Relaxed structures: BaFe2As2

Films of BaFe2As2 with (101) faces were cut to different thicknesses. Each has the bulk's composition, and bare surfaces. The in-plane lattice was held at the bulk's, and all atoms relaxed.

BaFe2As2 (I4/mmm), relaxed in PBEsol (GPAW):
{"group": "I4/mmm", "cell": {"a": 3.919, "c": 12.404}, "sites": [["As", "4e", 0, 0, 0.3471], ["Ba", "2a", 0, 0, 0], ["Fe", "4d", 0, 0.5, 0.25]]}

The (101) surface of BaFe2As2 (I4/mmm), 3.7 Å film, spin-polarized, relaxed in PBEsol (GPAW):
5
Lattice="3.9193 0 0 -1.9596 6.5039 0 0 0 15.5847" pbc="T T F"
As 1.96 1.07 6.382
Fe 0 2.135 7.074
Ba 1.96 5.317 7.792
Fe 1.96 1.994 8.511
As 0 3.06 9.202

The (101) surface of BaFe2As2 (I4/mmm), 7.5 Å film, spin-polarized, relaxed in PBEsol (GPAW):
10
Lattice="3.9193 0 0 -1.9596 6.5039 0 0 0 19.3103" pbc="T T F"
As 1.96 1.302 6.816
Ba 1.96 5.015 7.307
Fe 0 2.141 7.679
Fe 1.96 2.035 9.109
As 0 6.205 9.548
As 0 3.241 9.763
Fe 0 0.907 10.201
Fe 1.96 0.801 11.632
Ba 1.96 4.432 12.004
As 0 1.641 12.494
